Cubic CdPtAgGa from first principles

CdPtAgGa was modelled from MgPtAgGa (F-43m; itself made from MgPtZn2 by substitution) by replacing Mg by In, then replacing In by Cd.

Method
We optimised the atoms and lattice with plane-wave PBEsol in VASP, keeping the symmetry. We then ran SCAN (VASP) on the result. For comparison we relaxed it with the machine-learned potential MACE-MPA-0.

Computing times, on virtual CPUs of a shared server
Method | k-points | One run
PBEsol (VASP) | 10×10×10 | 70 s on 1 CPU
SCAN (VASP) | 10×10×10 | 2.9 min on 1 CPU
MACE-MPA-0 | n/a | under 1 s on 1 CPU
One run is the wall time to compute the 4-atom cell from scratch, at fixed geometry with those k-points, plus any analysis of its bands, orbitals and charges, which differs between methods.

A machine-learned potential finds that this structure, once disturbed, distorts and gains at least 109 meV per atom. The density of states is a broadened average over interpolated bands, and can be 20% or more from the value at the Fermi level itself. The Fermi velocity is from interpolated bands, which at times puts it 10 to 20% too low.

Properties
Method | Formation energy (eV/atom) | Volume per atom (Å³) | Density of states at E_F (states/eV per atom) | Mean Fermi velocity (10⁵ m/s)
PBEsol | −0.124 | 16.44 | 0.33 | 10.0
MACE-MPA-0 | −0.123 | 17.35 | n/a | n/a
SCAN | n/a | n/a | 0.31 | 10.9

It has no band gap in PBEsol.

Stability
At 0 K, MACE-MPA-0 finds it unstable against strain.

Structure
data_CdPtAgGa
_symmetry_space_group_name_H-M 'F-43m'
_symmetry_Int_Tables_number 216
_cell_length_a 6.408
_cell_length_b 6.408
_cell_length_c 6.408
_cell_angle_alpha 90
_cell_angle_beta 90
_cell_angle_gamma 90
loop_
_atom_site_label
_atom_site_fract_x
_atom_site_fract_y
_atom_site_fract_z
Cd1 0 0 0.5
Ga1 0.25 0.25 0.25
Ag1 0.25 0.25 0.75
Pt1 0 0 0